Crystal record: Zr2Zn3 (Cmcm)

The starting structure is a calculated one from the Alexandria database (agm005530303).

The geometry is from r2SCAN (our DFT code, 500 eV cutoff) under symmetry constraints. Single-point runs followed with the hybrid HSE06 (our DFT code). Values from PBEsol (our DFT code) and the machine-learned potential MACE-MPA-0 follow a separate relaxation.

Computing times, on virtual CPUs of a shared AMD EPYC server
Method | k-points | One run
r2SCAN (our DFT code) | 10×8×10 | 95 s on 2 CPUs
r2SCAN (VASP) | 10×8×10 | not given
PBEsol (our DFT code) | 10×8×10 | 2.1 min on 1 CPU
r2SCAN+SOC (our DFT code) | 10×8×10 | 94 s on 6 CPUs
HSE06 (our DFT code) | 10×8×10 | 68 s on 16 CPUs
MACE-MPA-0 | n/a | under 1 s on 1 CPU
One run is the wall time to compute the 10-atom cell from scratch, at fixed geometry with those k-points, plus any analysis of its bands, orbitals and charges, which differs between methods.

HSE06 tends to make a metal's bands too wide and its moments too large, so a GGA is often nearer to measurement. The density of states is a broadened average over interpolated bands, and can be 20% or more from the value at the Fermi level itself.

The crystal is orthorhombic (Cmcm). Its primitive cell in extended XYZ format, in Å:
10
Lattice="3.286 0 0 0 0 4.2108 1.643 -12.8496 0" pbc="T T T"
Zn 1.643 -3.063 3.158
Zn 3.286 -9.787 1.053
Zn 1.643 -0.607 3.158
Zn 3.286 -12.242 1.053
Zn 3.286 -8.423 3.158
Zn 1.643 -4.427 1.053
Zr 1.643 -10.969 3.158
Zr 3.286 -1.881 1.053
Zr 3.286 -5.495 3.158
Zr 1.643 -7.354 1.053

Property | r2SCAN | HSE06 | PBEsol | MACE-MPA-0
Formation energy (eV/atom) | −0.308 | n/a | −0.278 | −0.272
Volume per atom (Å³) | 17.78 | n/a | 17.26 | 17.92
Bulk modulus (GPa) | n/a | n/a | 110 | 82
Density of states at E_F (states/eV per atom) | 0.87 | 0.63 | 0.99 | n/a
Shear modulus (GPa) | n/a | n/a | 46 | 49
Debye temperature from elasticity (K) | n/a | n/a | 324 | 332

It has no band gap in r2SCAN, and the states at the Fermi level are mainly Zr d. It has none in HSE06 either.

At 0 K, PBEsol finds no imaginary vibration at the zone centre, though MACE-MPA-0 finds it unstable, with imaginary vibration in a supercell of 80 atoms (down to 49i cm⁻¹).